Relaxed structures: B2PN

In B2PN, every B atom was replaced by Al or Ga. Each began in the structure of B2PN, and the atoms and the lattice relaxed within its symmetry.

Al2PN (Amm2), unstable to distortion according to a learned potential, relaxed in r2SCAN+rVV10 (VASP):
{"group": "Amm2", "cell": {"a": 3.637, "b": 5.621, "c": 5.977}, "sites": [["Al", "2a", 0, 0, 0.062], ["Al", "2b", 0.5, 0, 0.4529], ["N", "2b", 0.5, 0, 0.152], ["P", "2a", 0, 0, 0.6663]]}

Al2PN (Amm2), unstable to distortion according to a learned potential, relaxed in rev-vdW-DF2 (VASP):
{"group": "Amm2", "cell": {"a": 3.698, "b": 5.497, "c": 5.973}, "sites": [["Al", "2a", 0, 0, 0.0643], ["Al", "2b", 0.5, 0, 0.4536], ["N", "2b", 0.5, 0, 0.1494], ["P", "2a", 0, 0, 0.6659]]}

Al2PN (Amm2), unstable to distortion according to a learned potential, relaxed in LDA (GPAW) (doubtful: it relaxed to a cell whose proportions differ from the given one's by over 8%):
{"group": "Amm2", "cell": {"a": 3.743, "b": 5.212, "c": 5.829}, "sites": [["Al", "2a", 0, 0, 0.0701], ["Al", "2b", 0.5, 0, 0.4549], ["N", "2b", 0.5, 0, 0.1431], ["P", "2a", 0, 0, 0.6651]]}

Ga2PN (Amm2), unstable to distortion according to a learned potential, relaxed in r2SCAN+rVV10 (VASP) (doubtful: two programs disagree under rev-vdW-DF2):
{"group": "Amm2", "cell": {"a": 3.599, "b": 6.106, "c": 6.106}, "sites": [["Ga", "2a", 0, 0, 0.046], ["Ga", "2b", 0.5, 0, 0.4602], ["N", "2b", 0.5, 0, 0.1596], ["P", "2a", 0, 0, 0.6674]]}

Ga2PN (Amm2), unstable to distortion according to a learned potential, relaxed in rev-vdW-DF2 (VASP) (doubtful: two programs disagree under rev-vdW-DF2):
{"group": "Amm2", "cell": {"a": 3.633, "b": 6.09, "c": 6.153}, "sites": [["Ga", "2a", 0, 0, 0.0465], ["Ga", "2b", 0.5, 0, 0.4598], ["N", "2b", 0.5, 0, 0.1599], ["P", "2a", 0, 0, 0.667]]}
